Tetragonal Hf2MnRh from first principles

The starting structure is a calculated one from the Open Quantum Materials Database.

Structure relaxed by r2SCAN in the program VASP. Also run on that structure: the hybrid HSE06 (VASP) and RPA@r2SCAN (VASP). Relaxed separately: PBEsol (VASP).

Computing times, on virtual CPUs of a shared Intel Xeon server
Method | k-points | One run
r2SCAN (VASP) | 12×12×6 | not given
r2SCAN (GPAW) | 12×12×6 | 2.4 min on 4 CPUs
PBEsol (VASP) | 12×12×6 | not given
rSCAN (GPAW) | 12×12×6 | 2.7 min on 4 CPUs
r2SCAN-L (VASP) | 12×12×6 | not given
HSE06 (VASP) | 10×10×6 | not given
HSE12 (VASP) | 10×10×6 | not given
RPA@r2SCAN (VASP) | n/a | not given
PBEsol+DMFT (w2dynamics) | 16×16×8 | not given
One run is the wall time to compute the 4-atom cell from scratch, at fixed geometry with those k-points, plus any analysis of its bands, orbitals and charges, which differs between methods. HSE06 (VASP) takes its exact exchange from every second k-point along each axis. HSE12 (VASP) takes its exact exchange from every second k-point along each axis. The RPA's time for a cell covers about twenty starts of its program, on the primitive cell and several k-meshes, which count as one run. DMFT's k-points and times are for primitive cells, which can have fewer atoms, and one run covers its bands and all the iterations of its loop.

The properties listed below are for a state with no moment on Mn. The formation energy's elemental references include antiferromagnetic fcc Mn. The RPA's numerical error is about 5 meV per atom in a crystal with a clear gap and 15 in one without, or at times three times that, so it doesn't resolve smaller differences. Its formation energies count from magnetic elements whose own energies can be 0.1 to 0.2 eV per atom off. HSE06 tends to make a metal's bands too wide and its moments too large, so a GGA is often nearer to measurement. The density of states is a broadened average over interpolated bands, and can be 20% or more from the value at the Fermi level itself.

Property | Method and value
Formation energy (eV/atom) | r2SCAN gives −0.576, PBEsol gives −0.614, RPA@r2SCAN gives −0.603
Volume per atom (Å³) | r2SCAN gives 16.19, PBEsol gives 15.82
Bulk modulus (GPa) | r2SCAN gives 190, PBEsol gives 194
Density of states at E_F (states/eV per atom) | r2SCAN gives 0.25, HSE06 gives 0.19, PBEsol gives 0.30
Shear modulus (GPa) | r2SCAN gives 86, PBEsol gives 80
Debye temperature from elasticity (K) | r2SCAN gives 335, PBEsol gives 322
Highest phonon at Γ (cm⁻¹) | PBEsol gives 239

It has no band gap in r2SCAN, and the states at the Fermi level are mainly Rh d, Mn d and Hf d. It has none in HSE06 or HSE12 either. Dynamical mean-field theory (PBEsol+DMFT in w2dynamics; U = 6 eV and J = 0.76 eV on Mn d; U = 4.5 eV and J = 0.67 eV on Rh d) describes the paramagnet at 600 K. Such results depend on U and J. The paramagnet is a Fermi liquid. It has a mass enhancement of 1.1 and no large unscreened d moment.

At 0 K, PBEsol finds no imaginary vibration at the zone centre.

The crystal is tetragonal (P4/mmm). Its primitive cell in POSCAR format:
Hf2MnRh
1.0
3.1863 0 0
0 3.1863 0
0 0 6.3807
Mn Rh Hf
1 1 2
Direct
0.5 0.5 0
0.5 0.5 0.5
0 0 0.2379
0 0 0.7621